Crystal record: SrSnPb2 (P4/mmm)

SrSnPb2 was derived from SrPb3 (P4/mmm) by replacing 33.3% of the Pb by Sn in an ordered pattern.

Structure relaxed by PBE in the program VASP. Relaxed separately: the machine-learned potential MACE-MPA-0.

Computing times, on virtual CPUs of a shared server
Method | k-points | One run
PBE (VASP) | 7×7×7 | not given
SCAN (GPAW) | 7×7×7 | 3.7 min on 4 CPUs
MACE-MPA-0 | n/a | under 1 s on 1 CPU
One run is the wall time to compute the 4-atom cell from scratch, at fixed geometry with those k-points, plus any analysis of its bands, orbitals and charges, which differs between methods.

A machine-learned potential finds that this structure, once disturbed, distorts and gains at least 13 meV per atom. The density of states is a broadened average over interpolated bands, and can be 20% or more from the value at the Fermi level itself. The orbitals' densities at the program's own Fermi level add up to more than the PBE density of states. Two such values in three are over 10% too low, and some by half. PBE: This metal's shear constants change too much with the k-mesh or smearing to give.

The crystal is tetragonal (P4/mmm). Its primitive cell in POSCAR format:
SrSnPb2
1.0
4.9875 0 0
0 4.9875 0
0 0 5.0239
Sr Sn Pb
1 1 2
Direct
0 0 0
0.5 0.5 0
0 0.5 0.5
0.5 0 0.5

At 0 K, PBE finds it unstable, with imaginary vibration at the zone centre (down to 38i cm⁻¹).

Property | Method and value
Formation energy (eV/atom) | PBE gives −0.361, MACE-MPA-0 gives −0.360
Volume per atom (Å³) | PBE gives 31.24, MACE-MPA-0 gives 31.09
Bulk modulus (GPa) | PBE gives 37, MACE-MPA-0 gives 33
Density of states within 0.4 eV of E_F (states/eV per atom) | PBE gives 0.49

It has no band gap in PBE, and the states at the Fermi level are mainly Pb p and Sn p. With 10×10×10 k-points in place of 7×7×7, PBE gives a density of states within 0.4 eV of E_F of 0.43 states/eV per atom.